Relaxed structures: CaB2H8

The amount of Zn in CaB2H8 was varied, by putting it in place of one B atom in cells of 44 and 22 atoms. In each cell the atoms and the lattice relaxed.

CaB2H8 (P42/m), relaxed in PBEsol (VASP):
{"group": "P4_2/m", "cell": {"a": 6.561, "c": 4.311}, "sites": [["B", "4j", 0.2275, 0.3125, 0], ["Ca", "2d", 0, 0.5, 0.5], ["H", "4j", 0.163, 0.4877, 0], ["H", "4j", 0.335, 0.5872, 0.5], ["H", "8k", 0.1704, 0.2174, 0.2313]]}

Zn substituting for B in CaB2H8 (P42/m), 12.5% Zn, spin-polarized, relaxed in PBEsol (VASP):
44
Lattice="7.0693 -0.5212 4.2974 -0.5068 6.512 4.2974 -7.0693 0.5212 4.2974" pbc="T T T"
H 0.265 1.139 1
H -1.691 1.23 2.976
H 1.092 0.951 3.292
Ca 3.178 0.024 4.297
H -5.056 1.631 4.297
B 1.257 1.645 4.297
H 2.376 2.156 4.297
H 0.438 2.562 4.297
H -0.79 3.71 4.297
Zn -1.253 5.268 4.297
H 1.092 0.951 5.303
H 4.929 1.23 5.429
H 1.548 5.089 5.438
H -1.691 1.23 5.618
H -0.947 5.29 5.859
H -2.515 3.046 5.968
H -3.665 1.454 6.149
H -3.903 5.601 6.188
B -2.517 1.863 6.294
Ca -7.294 3.692 6.402
H -4.975 3.973 6.403
B -5.047 5.194 6.392
Ca -0.224 3.17 6.49
H 2.094 3.452 6.489
B 2.022 4.673 6.5
B 4.553 1.342 6.598
H 3.404 0.933 6.743
H 3.166 5.079 6.704
H 4.554 2.525 6.925
H 1.234 5.053 7.379
H -2.14 1.751 7.463
H -5.521 5.61 7.454
H 0.265 1.139 7.595
H -1.692 5.338 7.593
B 0.863 1.538 8.595
H 0.955 2.777 8.595
H -1.155 3.671 8.595
H -3.058 4.227 8.595
B -1.903 4.65 8.595
H 4.638 5.772 8.595
Ca -3.703 6.477 8.595
H -1.692 5.338 9.596
H 1.234 5.053 9.811
H -0.947 5.29 11.331

Zn substituting for B in CaB2H8 (P42/m), 25% Zn, spin-polarized, relaxed in PBEsol (VASP):
22
Lattice="0 0 4.184 7.2024 -0.5853 0 -0.6066 6.6437 0" pbc="T T T"
Ca 3.333 -0.251 0
B 1.382 1.629 0
H 2.569 1.931 0
H 0.805 2.713 0
H 6.275 3.169 0
H 3.746 4.423 0
Zn 5.347 4.524 0
H 1.072 0.971 0.995
H 5.228 0.77 1.099
H 1.056 5.044 1.1
H 5.87 5.315 1.64
H 3.456 1.006 2.092
B 4.657 1.243 2.092
H 4.755 2.47 2.092
Ca -0.128 2.864 2.092
H 2.053 3.58 2.092
B 1.738 4.763 2.092
H 2.816 5.35 2.092
H 5.87 5.315 2.544
H 5.228 0.77 3.085
H 1.056 5.044 3.084
H 1.072 0.971 3.189
